Relaxed structures: Cu2In5

In Cu2In5 at 8 GPa, every Cu atom was replaced by Ni or Au. Each began in the structure of Cu2In5, and the atoms and the lattice relaxed at 8 GPa within its symmetry.

Cu2In5 (I4/mmm), at 8 GPa, relaxed in PBE (VASP):
{"group": "I4/mmm", "cell": {"a": 3.06, "c": 29.044}, "sites": [["Cu", "4e", 0, 0, 0.4398], ["In", "2a", 0, 0, 0], ["In", "4e", 0, 0, 0.1207], ["In", "4e", 0, 0, 0.293]]}

Cu2In5 (I4/mmm), at 8 GPa, relaxed in r2SCAN (VASP):
{"group": "I4/mmm", "cell": {"a": 3.008, "c": 29.223}, "sites": [["Cu", "4e", 0, 0, 0.44], ["In", "2a", 0, 0, 0], ["In", "4e", 0, 0, 0.1199], ["In", "4e", 0, 0, 0.2931]]}

Cu2In5 (I4/mmm), at 8 GPa, relaxed in vdW-DF-cx (SIESTA):
{"group": "I4/mmm", "cell": {"a": 3.033, "c": 28.77}, "sites": [["Cu", "4e", 0, 0, 0.4402], ["In", "2a", 0, 0, 0], ["In", "4e", 0, 0, 0.1202], ["In", "4e", 0, 0, 0.2934]]}

Ni2In5 (I4/mmm), at 8 GPa, relaxed in PBE (VASP):
{"group": "I4/mmm", "cell": {"a": 3.102, "c": 26.888}, "sites": [["In", "2a", 0, 0, 0], ["In", "4e", 0, 0, 0.1157], ["In", "4e", 0, 0, 0.2961], ["Ni", "4e", 0, 0, 0.4433]]}

Ni2In5 (I4/mmm), at 8 GPa, relaxed in vdW-DF-cx (SIESTA):
{"group": "I4/mmm", "cell": {"a": 3.059, "c": 26.869}, "sites": [["In", "2a", 0, 0, 0], ["In", "4e", 0, 0, 0.1152], ["In", "4e", 0, 0, 0.2962], ["Ni", "4e", 0, 0, 0.444]]}

Au2In5 (I4/mmm), at 8 GPa, relaxed in PBE (VASP):
{"group": "I4/mmm", "cell": {"a": 3.246, "c": 28.249}, "sites": [["Au", "4e", 0, 0, 0.4343], ["In", "2a", 0, 0, 0], ["In", "4e", 0, 0, 0.1302], ["In", "4e", 0, 0, 0.2899]]}

Au2In5 (I4/mmm), at 8 GPa, relaxed in r2SCAN (VASP):
{"group": "I4/mmm", "cell": {"a": 3.175, "c": 28.684}, "sites": [["Au", "4e", 0, 0, 0.4346], ["In", "2a", 0, 0, 0], ["In", "4e", 0, 0, 0.1303], ["In", "4e", 0, 0, 0.2897]]}

Au2In5 (I4/mmm), at 8 GPa, relaxed in vdW-DF-cx (SIESTA):
{"group": "I4/mmm", "cell": {"a": 3.188, "c": 28.408}, "sites": [["Au", "4e", 0, 0, 0.4351], ["In", "2a", 0, 0, 0], ["In", "4e", 0, 0, 0.1298], ["In", "4e", 0, 0, 0.29]]}
